Relaxed structures: Mn4FePt3

In Mn4FePt3, a fraction x of the Fe atoms was replaced by Co. Every composition used one cell of 16 atoms with 2 of these sites, and the atoms and the lattice relaxed.

Mn4CoPt3 (Pmmm), spin-polarized, relaxed in PBEsol (VASP):
{"group": "Pmmm", "cell": {"a": 3.249, "b": 4.119, "c": 8.215}, "sites": [["Co", "1d", 0.5, 0, 0.5], ["Mn", "1e", 0, 0.5, 0], ["Mn", "1g", 0, 0.5, 0.5], ["Mn", "2q", 0, 0, 0.2623], ["Pt", "1b", 0.5, 0, 0], ["Pt", "2t", 0.5, 0.5, 0.2532]]}
